Crystal record: In2Ga2As3Sb (Amm2)

The starting structure is that of GaAs (F-43m), with 1/4 of the As replaced by Sb and 1/2 of the Ga replaced by In in one ordered arrangement.

Method
LDA: plane-wave DFT (VASP), gave the structure
MACE-MPA-0: machine-learned potential, relaxed for itself
r2SCAN: meta-GGA DFT (GPAW), relaxed for itself

Computing times, on virtual CPUs of a shared server
Method | k-points | One run
LDA (VASP) | 7×4×4 | not given
r2SCAN (GPAW) | 7×4×4 | 4.5 min on 4 CPUs
MACE-MPA-0 | n/a | under 1 s on 1 CPU
One run is the wall time to compute the 8-atom cell from scratch, at fixed geometry with those k-points, plus any analysis of its bands, orbitals and charges, which differs between methods.

The hardness isn't simulated, but is estimated as 0.151 times the shear modulus, by Teter's empirical rule. In tests on known covalent crystals, that was typically within 20% of the measured hardness, and at times 50% off. It leaves out the hardening of real samples by alloying, dopants and other defects.

Properties
Property | LDA | MACE-MPA-0 | r2SCAN
Formation energy (eV/atom) | −0.181 | −0.224 | n/a
Volume per atom (Å³) | 26.17 | 28.27 | 27.06
Bulk modulus (GPa) | 61 | 50 | n/a
Vickers hardness estimate (GPa) | 4.7 | 3.4 | n/a
Shear modulus (GPa) | 31 | 23 | n/a
Debye temperature from elasticity (K) | 262 | 227 | n/a

It has no band gap in LDA. The tight-binding model GFN1-xTB has no result, as it failed a test of convergence.

Stability
At 0 K, LDA finds no imaginary vibration at the zone centre.

Structure
Orthorhombic, Amm2 (No. 38), with a = 4.176 Å, b = 8.403 Å, c = 11.933 Å
Ga 4e (1/2, 0.241, 0.2538)
As 4d (0, 0.251, 0.3657), 2b (1/2, 0, 0.1354)
In 2a (0, 0, 0.0010), 2a (0, 0, 0.4897)
Sb 2b (1/2, 0, 0.6351)

Ga has 3 As at 2.47 to 2.48 and 1 Sb at 2.60 Å.